Relaxed structures: B4N3P

In B4N3P, one N atom in 15 (site 2 of 3) was replaced by C, O or Si. All runs used one cell of 40 atoms, in which the atoms and the lattice relaxed.

C substituting for N (site 2 of 3) in B4N3P (Cm), 1 in 15, relaxed in PBEsol (VASP):
40
Lattice="6.0063 0 0.5172 -3.0032 6.4465 -0.2586 -0.9319 0 9.1736" pbc="T T T"
B -0.415 2.592 0.227
B -0.416 5.164 0.245
B 2.587 1.283 0.503
B 2.588 3.854 0.485
B 5.613 0 0.748
N -0.321 1.308 0.877
N -0.338 3.877 0.912
N 2.682 5.138 1.136
N 2.65 0 1.177
N 2.665 2.569 1.171
B -0.184 1.31 2.367
B -0.228 3.883 2.393
B 2.82 5.137 2.625
B 2.713 0 2.658
B 2.775 2.564 2.652
C -0.08 0 3.064
N -0.156 2.608 3.071
N -0.183 5.161 3.082
N 2.82 1.286 3.341
N 2.847 3.839 3.33
B -0.139 2.58 4.531
B -0.152 5.16 4.534
B -0.103 0 4.555
B 2.851 1.286 4.792
B 2.864 3.866 4.79
N -0.15 3.875 5.238
N -0.138 1.307 5.264
N 2.843 0 5.499
N 2.853 2.571 5.496
N 2.865 5.139 5.523
B -0.242 1.308 6.729
B -0.24 3.875 6.712
B 2.773 0 6.975
B 2.764 2.571 6.97
B 2.761 5.139 6.987
P -1.503 2.595 7.464
P -1.494 5.164 7.478
P 1.509 1.282 7.736
P 1.5 3.852 7.723
P 4.524 0 7.982

O substituting for N (site 2 of 3) in B4N3P (Cm), 1 in 15, relaxed in PBEsol (VASP):
40
Lattice="5.9022 0 0.3948 -2.9511 6.4006 -0.1974 -1.1027 0 9.2329" pbc="T T T"
B -0.252 2.558 0.235
B -0.255 5.122 0.232
B 2.696 1.278 0.429
B 2.699 3.842 0.432
B 5.676 0 0.613
N -0.252 3.837 0.937
N -0.255 1.272 0.953
N 2.691 0 1.138
N 2.699 2.563 1.134
N 2.696 5.129 1.15
B -0.267 1.32 2.368
B -0.261 3.844 2.385
B 2.691 0 2.58
B 2.69 2.557 2.582
B 2.684 5.08 2.565
O -0.281 0 3.107
N -0.273 2.556 3.103
N -0.27 5.12 3.1
N 2.681 1.281 3.297
N 2.678 3.844 3.301
B -0.331 0 4.592
B -0.323 2.568 4.555
B -0.319 5.12 4.551
B 2.632 1.281 4.748
B 2.628 3.832 4.753
N -0.353 1.275 5.242
N -0.348 3.84 5.257
N 2.603 0 5.448
N 2.598 5.125 5.439
N 2.604 2.561 5.454
B -0.389 1.271 6.744
B -0.388 3.854 6.746
B 2.569 0 6.932
B 2.563 2.547 6.943
B 2.562 5.129 6.942
P -1.597 2.56 7.554
P -1.615 5.13 7.559
P 1.336 1.271 7.756
P 1.354 3.841 7.752
P 4.293 0 7.959

Si substituting for N (site 2 of 3) in B4N3P (Cm), 1 in 15, relaxed in PBEsol (VASP):
40
Lattice="6.2017 0 0.5226 -3.1009 6.4864 -0.2613 -0.9631 0 9.2163" pbc="T T T"
B -0.551 2.666 0.191
B -0.416 5.221 0.233
B 2.685 1.265 0.494
B 2.55 3.82 0.452
B 5.666 0 0.751
N -0.482 1.368 0.838
N -0.392 3.935 0.911
N 2.619 5.118 1.099
N 2.799 0 1.166
N 2.709 2.551 1.173
B -0.174 1.497 2.28
B -0.21 3.962 2.401
B 2.927 4.989 2.542
B 2.737 0 2.684
B 2.891 2.525 2.662
Si 0.664 0 3.038
N -0.223 2.698 3.091
N 0.003 5.194 3.096
N 3.104 1.293 3.357
N 2.878 3.788 3.352
B -0.039 5.195 4.538
B -0.175 2.623 4.571
B 0.023 0 4.81
B 3.062 1.292 4.799
B 2.926 3.863 4.832
N -0.161 3.927 5.265
N -0.213 1.357 5.359
N 3.035 0 5.518
N 2.94 2.56 5.527
N 2.888 5.129 5.62
B -0.303 4.001 6.737
B -0.391 1.414 6.831
B 2.994 0 6.98
B 2.798 2.485 6.998
B 2.71 5.073 7.092
P -1.637 2.746 7.472
P -1.648 5.346 7.519
P 1.464 3.741 7.734
P 1.453 1.14 7.78
P 4.699 0 8.026
